ReFeCoNi (Pmmm)

ReFeCoNi was derived from MnFePtNi (Pmmm; itself made from PtNi3 by substitution) by replacing Mn by Pd, then replacing Pt by Co, then replacing Pd by Re.

How was it computed?
The geometry is from PBE (VASP, 500 eV cutoff) under symmetry constraints. Values from the machine-learned potential SevenNet-0 follow a separate relaxation.

Computing times, on virtual CPUs of a shared server
Method | k-points | One run
PBE (VASP) | 9×10×10 | 4.9 min on 2 CPUs
SevenNet-0 | n/a | under 1 s on 1 CPU
One run is the wall time to compute the 4-atom cell from scratch, at fixed geometry with those k-points, plus any analysis of its bands, orbitals and charges, which differs between methods.

The density of states is a broadened average over interpolated bands, and can be 20% or more from the value at the Fermi level itself. The Fermi velocity is from interpolated bands, which at times puts it 10 to 20% too low. Bulk ReFeCoNi was computed with parallel spins. At its relaxed geometry under PBE, the lower of two antiparallel starts ends about 20 meV per magnetic atom lower, so the moment, gap and stability given are not the ground state's.

Where are the atoms?
The crystal is orthorhombic, Pmmm (No. 47), with a = 3.487 Å, b = 3.582 Å, c = 3.698 Å. Its sites are Re 1d (1/2, 0, 1/2); Fe 1g (0, 1/2, 1/2); Ni 1f (1/2, 1/2, 0); Co 1a (0, 0, 0).

What does the calculation predict?
Property | Method and value
Formation energy (eV/atom) | PBE gives 0.102, SevenNet-0 gives −0.012
Spin moment per atom (μB) | PBE gives 0.28
Volume per atom (Å³) | PBE gives 11.55, SevenNet-0 gives 11.67
Bulk modulus (GPa) | SevenNet-0 gives 250
Density of states at E_F (states/eV per atom) | PBE gives 1.31
Mean Fermi velocity (10⁵ m/s) | PBE gives 2.3

It has no band gap in PBE, and the states at the Fermi level are mainly Fe d, Co d and Re d.

What is known of its stability?
At 0 K, SevenNet-0 finds no imaginary vibration in a supercell of 32 atoms. In PBE it is unstable against its elements.